BaSrCdLaTe4 (Imma)

This crystal was built from Ba2CaLaTe4 (P2/m) by replacing 50% of the Ba by Sr in an ordered pattern, then replacing Ca by Cd, then rearranging the Sr and La atoms into a pattern of space group Imma.

The geometry is from r2SCAN (our DFT code, 500 eV cutoff) under symmetry constraints. Single-point runs followed with the hybrid HSE06 (our DFT code). Values from PBEsol (our DFT code) and the machine-learned potential SevenNet-0 follow a separate relaxation.

Computing times, on virtual CPUs of a shared AMD EPYC server
Method | k-points | One run
r2SCAN (our DFT code) | 5×5×5 | 2.4 min on 2 CPUs
r2SCAN (VASP) | 5×5×5 | not given
PBEsol (our DFT code) | 5×5×5 | 72 s on 2 CPUs
r2SCAN+SOC (our DFT code) | 5×5×5 | 2 min on 8 CPUs
HSE06 (our DFT code) | 5×5×5 | 76 s on 16 CPUs
HSEsol (our DFT code) | 5×5×5 | 79 s on 16 CPUs
SevenNet-0 | n/a | under 1 s on 1 CPU
One run is the wall time to compute the 16-atom cell from scratch, at fixed geometry with those k-points, plus any analysis of its bands, orbitals and charges, which differs between methods.

HSE06 tends to make a metal's bands too wide and its moments too large, so a GGA is often nearer to measurement. The density of states is a broadened average over interpolated bands, and can be 20% or more from the value at the Fermi level itself.

{"space_group": "Imma (No. 74)", "abc_angstrom": [9.261, 13.297, 9.346], "angles": [90, 90, 90], "sites": [["Cd", "4c", 0.25, 0.25, 0.25], ["Te", "4e", 0, 0.25, 0.4752], ["Te", "4e", 0, 0.25, 0.0288], ["Te", "8g", 0.25, 0.0098, 0.25], ["Sr", "4a", 0, 0, 0], ["La", "4b", 0, 0, 0.5], ["Ba", "4d", 0.25, 0.25, 0.75]]}

Property | r2SCAN | HSE06 | PBEsol | SevenNet-0
Formation energy (eV/atom) | −1.523 | n/a | −1.272 | −1.406
Volume per atom (Å³) | 35.97 | n/a | 34.19 | 36.41
Bulk modulus (GPa) | n/a | n/a | 41 | 34
Density of states within 0.4 eV of E_F (states/eV per atom) | 0.57 | 0.48 | 0.53 | n/a
Shear modulus (GPa) | n/a | n/a | 17 | 13
Debye temperature from elasticity (K) | n/a | n/a | 173 | 151

It has no band gap in r2SCAN, and the states at the Fermi level are mainly La d and Cd s. It has none in HSE06 or HSEsol either.

At 0 K, SevenNet-0 finds no imaginary vibration at the zone centre. In r2SCAN another ordering, of space group P2/m, lies 14 meV/atom lower.